Zn5HgS6 (P1)

Zn5HgS6 was derived from HgS (P3221) by replacing 83.3% of the Hg by Zn in an ordered pattern.

Method
Our DFT code relaxed the cell in rVV10, with our DFT code's soft PAW datasets, plane waves to 420 eV, Gaussian smearing of 0.02 eV. That geometry also served for the hybrid HSE06+D3(BJ) (VASP). A copy was also relaxed with the machine-learned potential PET-MAD-S 1.6+D3(BJ).

Computing times, on virtual CPUs of a shared AMD EPYC server
Method | k-points | One run
rVV10 (our DFT code) | 6×6×6 | 3.2 min on 1 CPU
r2SCAN+D3(BJ) (our DFT code) | 6×6×6 | 2 min on 1 CPU
DD-r2SCANH (our DFT code) | 3×3×3 | 83 s on 2 CPUs
HSE06+D3(BJ) (VASP) | 3×3×3 | not given
PET-MAD-S 1.6+D3(BJ) | n/a | under 1 s on 1 CPU
One run is the wall time to compute the 12-atom cell from scratch, at fixed geometry with those k-points, plus any analysis of its bands, orbitals and charges, which differs between methods. One run of DD-r2SCANH (our DFT code) leaves out the run for its permittivity.

Spin-orbit coupling is left out of the properties listed below, though the crystal holds Hg. The formation energy's elemental references include the S8 molecule. The geometry comes from the rVV10 functional, which tends to make lattice constants too large, by up to about 3%.

Structure
The crystal is triclinic (P1). Its primitive cell in POSCAR format:
Zn5HgS6
1.0
-1.9955 3.3535 -0.0556
-5.824 -3.2598 -0.0447
4.0247 -0.1278 9.025
S Zn Hg
6 5 1
Direct
0.826 0.8403 0.1673
0.3545 0.3657 0.1887
0.9187 0.4263 0.8232
0.3672 0.9062 0.8202
0.4965 0.0059 0.4992
0.9913 0.5072 0.5007
0.0997 0.1065 0.6616
0.5854 0.5913 0.661
0.6443 0.1718 0.3379
0.1225 0.6762 0.34
0.2721 0.718 0.0026
0.8217 0.1847 0.9976

Stability
At 0 K, rVV10 finds no imaginary vibration at the zone centre.

Properties
Property | Method and value
Band gap (eV) | rVV10 gives 0.86, HSE06+D3(BJ) gives 2.03
Formation energy (eV/atom) | rVV10 gives −0.636, PET-MAD-S 1.6+D3(BJ) gives −0.768
Volume per atom (Å³) | rVV10 gives 19.47, PET-MAD-S 1.6+D3(BJ) gives 18.29
Bulk modulus (GPa) | rVV10 gives 65, PET-MAD-S 1.6+D3(BJ) gives 82

In rVV10 the gap is indirect; the valence edge is mainly S p; the conduction edge is mainly Zn s and S s.